Relaxed structures: Mg3Ir2Cu

In Mg3Ir2Cu, one Ir atom in 8 was replaced by Ni, Ag or Au. All runs used one cell of 24 atoms, in which the atoms and the lattice relaxed.

Mg3Ir2Cu (C2/m), relaxed in r2SCAN (VASP):
{"group": "C2/m", "cell": {"a": 4.291, "b": 12.948, "c": 3.187, "beta": 90.05}, "sites": [["Cu", "2d", 0, 0.5, 0.5], ["Ir", "4h", 0, 0.1605, 0.5], ["Mg", "2a", 0, 0, 0], ["Mg", "4g", 0, 0.3281, 0]]}

Mg3Ir2Cu (C2/m), relaxed in PBEsol (VASP):
{"group": "C2/m", "cell": {"a": 4.286, "b": 12.915, "c": 3.186, "beta": 90.04}, "sites": [["Cu", "2d", 0, 0.5, 0.5], ["Ir", "4h", 0, 0.1611, 0.5], ["Mg", "2a", 0, 0, 0], ["Mg", "4g", 0, 0.3288, 0]]}

Ni substituting for Ir in Mg3Ir2Cu (C2/m), 1 in 8, relaxed in r2SCAN (VASP):
24
Lattice="2.1498 -6.4792 3.1628 2.1498 6.4792 3.1628 -4.3006 0 6.3262" pbc="T T T"
Mg 0 -0.004 3.144
Mg 2.149 -2.221 3.161
Mg 2.151 2.221 3.168
Ir 2.15 -4.4 4.716
Ir 0 -2.087 4.744
Cu -2.111 -0.026 4.74
Cu 2.11 -0.026 4.749
Ir 0 2.065 4.744
Ir 2.159 4.39 4.736
Mg -0.002 -4.253 6.335
Mg -2.15 -2.221 6.328
Mg 2.149 -2.232 6.331
Mg -0.001 -0.004 6.345
Mg -2.152 2.221 6.321
Mg 2.151 2.226 6.316
Mg 0 4.247 6.321
Ni -2.151 -4.336 7.908
Ir -0.009 -2.089 7.916
Cu -2.151 0.003 7.908
Cu 2.149 0.017 7.907
Ir -0.001 2.079 7.935
Ir -2.151 4.398 7.908
Mg -0.001 0.016 9.52
Mg 0 0.016 12.621

Ni substituting for Ir in Mg3Ir2Cu (C2/m), 1 in 8, relaxed in PBEsol (VASP):
24
Lattice="2.1479 -6.4677 3.1608 2.1479 6.4677 3.1608 -4.2961 0 6.3218" pbc="T T T"
Mg 0.001 -0.004 3.141
Mg 2.153 2.208 3.169
Ir 2.148 -4.384 4.72
Ir 0 -2.091 4.741
Cu -2.1 -0.036 4.737
Cu 2.1 -0.036 4.746
Ir 0 2.067 4.741
Ir 2.155 4.379 4.73
Mg -0.005 -4.254 6.335
Mg -2.147 -2.212 6.326
Mg 2.147 -2.22 6.328
Mg -0.001 -0.004 6.342
Mg -2.153 2.208 6.314
Mg 2.153 2.214 6.308
Mg 0.001 4.247 6.315
Ni -2.148 -4.315 7.902
Ir -0.007 -2.088 7.913
Cu -2.148 0.003 7.902
Cu 2.148 0.02 7.902
Ir 0 2.084 7.923
Ir -2.148 4.382 7.902
Mg -2.149 -2.212 9.479
Mg -0.001 0.021 9.518
Mg 0 0.021 12.608

Ag substituting for Ir in Mg3Ir2Cu (C2/m), 1 in 8, relaxed in r2SCAN (VASP):
24
Lattice="2.1725 -6.5408 3.1663 2.1725 6.5408 3.1663 -4.3487 0 6.3351" pbc="T T T"
Mg 0.003 0.001 3.141
Mg 2.121 2.249 3.135
Mg 2.174 -2.185 3.204
Mg 2.172 6.497 3.184
Ir 2.182 -4.444 4.693
Cu -2.11 -0.028 4.726
Ir -0.001 -2.098 4.75
Cu 2.107 -0.028 4.774
Ir -0.001 2.091 4.75
Ir 2.175 4.41 4.761
Mg 0.051 -4.289 6.29
Mg 2.174 -2.254 6.336
Mg -2.177 -2.185 6.297
Mg -0.004 4.287 6.331
Mg -0.005 0.001 6.359
Mg -2.123 2.249 6.365
Mg 2.119 2.252 6.377
Ag -2.176 -4.375 7.918
Ir -0.006 -2.131 7.906
Cu -2.176 0.009 7.918
Cu 2.171 0.017 7.917
Ir -2.176 4.443 7.918
Ir -0.013 2.097 7.974
Mg -0.003 -0.044 9.483

Ag substituting for Ir in Mg3Ir2Cu (C2/m), 1 in 8, relaxed in PBEsol (VASP):
24
Lattice="2.1705 -6.5299 3.1594 2.1705 6.5299 3.1594 -4.345 0 6.3215" pbc="T T T"
Mg 0.002 0.001 3.132
Mg 2.122 2.235 3.134
Mg 2.172 -2.175 3.193
Mg 2.17 6.49 3.171
Ir 2.181 -4.429 4.684
Ir -0.001 -2.099 4.74
Cu -2.103 -0.03 4.717
Ir -0.001 2.092 4.74
Ir 2.172 4.397 4.749
Cu 2.1 -0.03 4.763
Mg 0.047 -4.291 6.279
Mg -2.175 -2.175 6.287
Mg 2.171 -2.244 6.322
Mg -0.005 0.001 6.349
Mg -2.125 2.235 6.346
Mg -0.004 4.286 6.318
Mg 2.12 2.239 6.36
Ag -2.174 -4.353 7.901
Ir -0.005 -2.133 7.89
Cu -2.174 0.012 7.901
Cu 2.169 0.016 7.9
Ir -2.174 4.424 7.901
Ir -0.014 2.101 7.956
Mg -0.002 -0.04 9.469

Au substituting for Ir in Mg3Ir2Cu (C2/m), 1 in 8, relaxed in r2SCAN (VASP):
24
Lattice="2.1759 -6.5532 3.1476 2.1759 6.5532 3.1476 -4.3558 0 6.298" pbc="T T T"
Mg 0.001 0.002 3.123
Mg 2.131 2.254 3.125
Mg 2.177 -2.195 3.176
Mg 2.176 6.517 3.155
Ir 2.184 -4.448 4.675
Ir -0.002 -2.101 4.722
Cu -2.116 -0.031 4.703
Cu 2.113 -0.031 4.742
Ir -0.002 2.094 4.722
Ir 2.172 4.43 4.729
Mg 0.043 -4.295 6.261
Mg 2.176 -2.259 6.297
Mg -2.18 -2.195 6.269
Mg -0.004 0.002 6.322
Mg -2.134 2.254 6.32
Mg 2.13 2.258 6.331
Mg -0.003 4.294 6.296
Au -2.179 -4.398 7.871
Ir 0.001 -2.123 7.864
Cu -2.179 0.01 7.871
Cu 2.174 0.003 7.87
Ir -0.011 2.105 7.917
Ir -2.179 4.444 7.871
Mg -0.003 -0.037 9.438

Au substituting for Ir in Mg3Ir2Cu (C2/m), 1 in 8, relaxed in PBEsol (VASP):
24
Lattice="2.1755 -6.5462 3.1395 2.1755 6.5462 3.1395 -4.3551 0 6.2819" pbc="T T T"
Mg 0.001 0.002 3.112
Mg 2.132 2.241 3.121
Mg 2.175 6.512 3.142
Mg 2.177 -2.184 3.166
Ir 2.185 -4.436 4.662
Ir -0.002 -2.104 4.71
Cu -2.111 -0.031 4.69
Cu 2.108 -0.031 4.731
Ir -0.002 2.096 4.71
Ir 2.171 4.418 4.716
Mg 0.041 -4.3 6.246
Mg 2.176 -2.251 6.281
Mg -2.18 -2.184 6.255
Mg -0.004 0.002 6.309
Mg -2.135 2.241 6.3
Mg 2.131 2.247 6.314
Mg -0.003 4.296 6.279
Ir 0.001 -2.128 7.845
Cu 2.174 0.004 7.85
Au -2.179 -4.38 7.851
Cu -2.179 0.014 7.851
Ir -0.012 2.11 7.898
Ir -2.179 4.428 7.851
Mg -0.003 -0.034 9.418
